Relaxed structures: In3P2As

Films of In3P2As with (100) faces were cut to different thicknesses. Each has the bulk's composition, and bare surfaces. Indices refer to the conventional cell of the ordered crystal (I-4m2). On the cubic axes of the simpler crystal in which P and As aren't told apart, (100) is of the type {110}. The in-plane lattice was held at the bulk's, and all atoms relaxed.

The (100) surface of In3P2As (I-4m2), 4.3 Å film, relaxed in PBE (GPAW):
12
Lattice="4.26 0 0 0 18.0406 0 0 0 15.1347" pbc="T T F"
As 0 4.302 5.848
P 0 10.412 6.464
P 0 16.201 6.479
In 2.13 3.21 6.946
In 2.13 9.283 7.295
In 2.13 15.224 7.493
In 0 6.204 7.641
In 0 0.262 7.84
In 0 12.231 8.189
P 2.13 1.392 8.67
P 2.13 7.18 8.656
As 2.13 13.322 9.287

The (100) surface of In3P2As (I-4m2), 6.4 Å film, relaxed in PBE (GPAW):
18
Lattice="4.26 0 0 0 18.0406 0 0 0 17.2694" pbc="T T F"
As 0 4.551 6.195
P 0 10.476 6.307
P 0 16.615 6.305
In 2.13 15.324 6.849
In 2.13 3.175 6.865
In 2.13 9.195 6.879
P 2.13 1.299 8.635
In 0 5.774 8.635
P 2.13 7.299 8.635
In 0 11.695 8.635
As 2.13 13.329 8.635
In 0 17.828 8.635
In 2.13 3.175 10.404
In 2.13 9.195 10.39
In 2.13 15.324 10.42
P 0 10.476 10.962
P 0 16.615 10.964
As 0 4.551 11.075

The (100) surface of In3P2As (I-4m2), 8.5 Å film, relaxed in PBE (GPAW):
24
Lattice="4.26 0 0 0 18.0406 0 0 0 19.4041" pbc="T T F"
As 0 4.506 6.211
P 0 10.434 6.244
P 0 16.676 6.293
In 2.13 15.424 6.93
In 2.13 9.235 6.98
In 2.13 3.218 7.06
In 0 11.826 8.416
In 0 5.892 8.505
As 2.13 13.409 8.625
In 0 17.924 8.555
P 2.13 7.368 8.708
P 2.13 1.352 8.786
P 0 10.373 10.618
P 0 16.388 10.696
As 0 4.389 10.779
In 2.13 8.904 10.849
In 2.13 14.912 10.899
In 2.13 2.806 10.988
In 0 12.238 12.344
In 0 0.215 12.424
In 0 6.404 12.474
P 2.13 7.656 13.111
P 2.13 1.414 13.16
As 2.13 13.526 13.193
